Relaxed structures: Cd4P6ICl

Biaxial strain was applied to Cd4P6ICl in the (010) plane. Positive strain is tensile. Indices refer to the conventional cell of the ordered crystal (C2). The atoms and the rest of the lattice relaxed, so that the only stress is the imposed one.

Cd4P6ICl (C2), relaxed in r2SCAN (VASP):
{"group": "C2", "cell": {"a": 8.191, "b": 9.226, "c": 7.567, "beta": 99.98}, "sites": [["Cd", "4c", 0.2403, 0.3463, 0.531], ["Cd", "4c", 0.2462, 0.1419, 0.965], ["Cl", "2b", 0, 0.1395, 0.5], ["I", "2a", 0, 0.8803, 0], ["P", "2a", 0, 0.3065, 0], ["P", "2b", 0, 0.6962, 0.5], ["P", "4c", 0.1115, 0.4545, 0.2144], ["P", "4c", 0.1134, 0.546, 0.7115]]}

Cd4P6ICl (C2), -1.6% biaxial strain in the (010) plane, relaxed in r2SCAN (VASP):
{"group": "C2", "cell": {"a": 8.06, "b": 9.359, "c": 7.445, "beta": 99.98}, "sites": [["Cd", "4c", 0.2427, 0.3464, 0.5346], ["Cd", "4c", 0.2439, 0.1423, 0.9609], ["Cl", "2b", 0, 0.1413, 0.5], ["I", "2a", 0, 0.8788, 0], ["P", "2a", 0, 0.3081, 0], ["P", "2b", 0, 0.6939, 0.5], ["P", "4c", 0.1134, 0.4546, 0.2158], ["P", "4c", 0.1158, 0.5458, 0.7129]]}

Cd4P6ICl (C2), -1.6% biaxial strain in the (010) plane, relaxed in PBE (VASP):
{"group": "C2", "cell": {"a": 8.124, "b": 9.435, "c": 7.51, "beta": 99.94}, "sites": [["Cd", "4c", 0.2414, 0.3448, 0.5337], ["Cd", "4c", 0.2459, 0.1435, 0.9628], ["Cl", "2b", 0, 0.1421, 0.5], ["I", "2a", 0, 0.8802, 0], ["P", "2a", 0, 0.3083, 0], ["P", "2b", 0, 0.6932, 0.5], ["P", "4c", 0.1139, 0.455, 0.2157], ["P", "4c", 0.1157, 0.5448, 0.7128]]}

Cd4P6ICl (C2), -0.8% biaxial strain in the (010) plane, relaxed in r2SCAN (VASP):
{"group": "C2", "cell": {"a": 8.126, "b": 9.292, "c": 7.506, "beta": 99.98}, "sites": [["Cd", "4c", 0.2415, 0.3463, 0.5328], ["Cd", "4c", 0.2451, 0.1421, 0.9629], ["Cl", "2b", 0, 0.1403, 0.5], ["I", "2a", 0, 0.8796, 0], ["P", "2a", 0, 0.3073, 0], ["P", "2b", 0, 0.695, 0.5], ["P", "4c", 0.1125, 0.4546, 0.2152], ["P", "4c", 0.1146, 0.5459, 0.7122]]}

Cd4P6ICl (C2), -0.8% biaxial strain in the (010) plane, relaxed in PBE (VASP):
{"group": "C2", "cell": {"a": 8.19, "b": 9.368, "c": 7.571, "beta": 99.94}, "sites": [["Cd", "4c", 0.2402, 0.3448, 0.5319], ["Cd", "4c", 0.247, 0.1433, 0.9648], ["Cl", "2b", 0, 0.1412, 0.5], ["I", "2a", 0, 0.881, 0], ["P", "2a", 0, 0.3074, 0], ["P", "2b", 0, 0.6944, 0.5], ["P", "4c", 0.1129, 0.4549, 0.2149], ["P", "4c", 0.1144, 0.5449, 0.7121]]}

Cd4P6ICl (C2), +0.8% biaxial strain in the (010) plane, relaxed in r2SCAN (VASP):
{"group": "C2", "cell": {"a": 8.257, "b": 9.165, "c": 7.627, "beta": 99.98}, "sites": [["Cd", "4c", 0.2392, 0.3463, 0.5293], ["Cd", "4c", 0.2472, 0.1418, 0.967], ["Cl", "2b", 0, 0.1387, 0.5], ["I", "2a", 0, 0.8809, 0], ["P", "2a", 0, 0.3059, 0], ["P", "2b", 0, 0.6973, 0.5], ["P", "4c", 0.1106, 0.4545, 0.2138], ["P", "4c", 0.1122, 0.5461, 0.7108]]}

Cd4P6ICl (C2), +0.8% biaxial strain in the (010) plane, relaxed in PBE (VASP):
{"group": "C2", "cell": {"a": 8.322, "b": 9.241, "c": 7.693, "beta": 99.94}, "sites": [["Cd", "4c", 0.2378, 0.3449, 0.5283], ["Cd", "4c", 0.2489, 0.1427, 0.9688], ["Cl", "2b", 0, 0.1397, 0.5], ["I", "2a", 0, 0.8822, 0], ["P", "2a", 0, 0.3059, 0], ["P", "2b", 0, 0.6968, 0.5], ["P", "4c", 0.111, 0.4548, 0.2135], ["P", "4c", 0.112, 0.5453, 0.7107]]}

Cd4P6ICl (C2), +1.6% biaxial strain in the (010) plane, relaxed in r2SCAN (VASP):
{"group": "C2", "cell": {"a": 8.322, "b": 9.106, "c": 7.687, "beta": 99.98}, "sites": [["Cd", "4c", 0.2381, 0.3463, 0.5276], ["Cd", "4c", 0.2482, 0.1416, 0.969], ["Cl", "2b", 0, 0.1381, 0.5], ["I", "2a", 0, 0.8814, 0], ["P", "2a", 0, 0.3052, 0], ["P", "2b", 0, 0.6983, 0.5], ["P", "4c", 0.1098, 0.4545, 0.2131], ["P", "4c", 0.111, 0.5462, 0.7102]]}

Cd4P6ICl (C2), +1.6% biaxial strain in the (010) plane, relaxed in PBE (VASP):
{"group": "C2", "cell": {"a": 8.388, "b": 9.183, "c": 7.754, "beta": 99.94}, "sites": [["Cd", "4c", 0.2366, 0.3449, 0.5265], ["Cd", "4c", 0.2498, 0.1425, 0.9708], ["Cl", "2b", 0, 0.1391, 0.5], ["I", "2a", 0, 0.8827, 0], ["P", "2a", 0, 0.3052, 0], ["P", "2b", 0, 0.6979, 0.5], ["P", "4c", 0.1101, 0.4548, 0.2128], ["P", "4c", 0.1108, 0.5455, 0.71]]}

Cd4P6ICl (C2), +1.6% biaxial strain in the (010) plane, other dimensions held, relaxed in r2SCAN (VASP):
{"group": "C2", "cell": {"a": 8.322, "b": 9.227, "c": 7.687, "beta": 99.98}, "sites": [["Cd", "4c", 0.2379, 0.3458, 0.5261], ["Cd", "4c", 0.2484, 0.1416, 0.9709], ["Cl", "2b", 0, 0.1412, 0.5], ["I", "2a", 0, 0.8807, 0], ["P", "2a", 0, 0.3062, 0], ["P", "2b", 0, 0.6966, 0.5], ["P", "4c", 0.1099, 0.4549, 0.2124], ["P", "4c", 0.111, 0.5453, 0.7095]]}

Cd4P6ICl (C2), +1.6% biaxial strain in the (010) plane, other dimensions held, relaxed in PBE (VASP):
{"group": "C2", "cell": {"a": 8.388, "b": 9.303, "c": 7.754, "beta": 99.94}, "sites": [["Cd", "4c", 0.2365, 0.3444, 0.5248], ["Cd", "4c", 0.2498, 0.6427, 0.0271], ["Cl", "2b", 0, 0.142, 0.5], ["I", "2a", 0, 0.882, 0], ["P", "2a", 0, 0.3062, 0], ["P", "2b", 0, 0.6961, 0.5], ["P", "4c", 0.1102, 0.4553, 0.212], ["P", "4c", 0.1108, 0.5445, 0.7093]]}
